Relaxed structures: Ti2FeCo2

A uniaxial stress strained Ti2FeCo2 along [001]. Positive strain is tensile. Indices refer to the conventional cell of the ordered crystal (Immm). The atoms and the rest of the lattice relaxed, so that the only stress is the imposed one.

Ti2FeCo2 (Immm), -2% uniaxial strain along [001], spin-polarized, relaxed in PBEsol (VASP):
{"group": "Immm", "cell": {"a": 3.918, "b": 4.687, "c": 6.882}, "sites": [["Co", "4g", 0, 0.2636, 0], ["Fe", "2b", 0, 0.5, 0.5], ["Ti", "4i", 0, 0, 0.2968]]}

Ti2FeCo2 (Immm), -1% uniaxial strain along [001], spin-polarized, relaxed in PBEsol (VASP):
{"group": "Immm", "cell": {"a": 3.897, "b": 4.682, "c": 6.952}, "sites": [["Co", "4g", 0, 0.2633, 0], ["Fe", "2b", 0, 0.5, 0.5], ["Ti", "4i", 0, 0, 0.2971]]}

Ti2FeCo2 (Immm), +1% uniaxial strain along [001], spin-polarized, relaxed in PBEsol (VASP):
{"group": "Immm", "cell": {"a": 3.851, "b": 4.684, "c": 7.093}, "sites": [["Co", "4g", 0, 0.2634, 0], ["Fe", "2b", 0, 0.5, 0.5], ["Ti", "4i", 0, 0, 0.2974]]}

Ti2FeCo2 (Immm), +2% uniaxial strain along [001], spin-polarized, relaxed in PBEsol (VASP):
{"group": "Immm", "cell": {"a": 3.827, "b": 4.687, "c": 7.163}, "sites": [["Co", "4g", 0, 0.2636, 0], ["Fe", "2b", 0, 0.5, 0.5], ["Ti", "4i", 0, 0, 0.2975]]}

Ti2FeCo2 (Immm), +2% uniaxial strain along [001], other dimensions held, spin-polarized, relaxed in PBEsol (VASP):
{"group": "Immm", "cell": {"a": 3.874, "b": 4.683, "c": 7.163}, "sites": [["Co", "4g", 0, 0.2633, 0], ["Fe", "2b", 0, 0.5, 0.5], ["Ti", "4i", 0, 0, 0.2974]]}
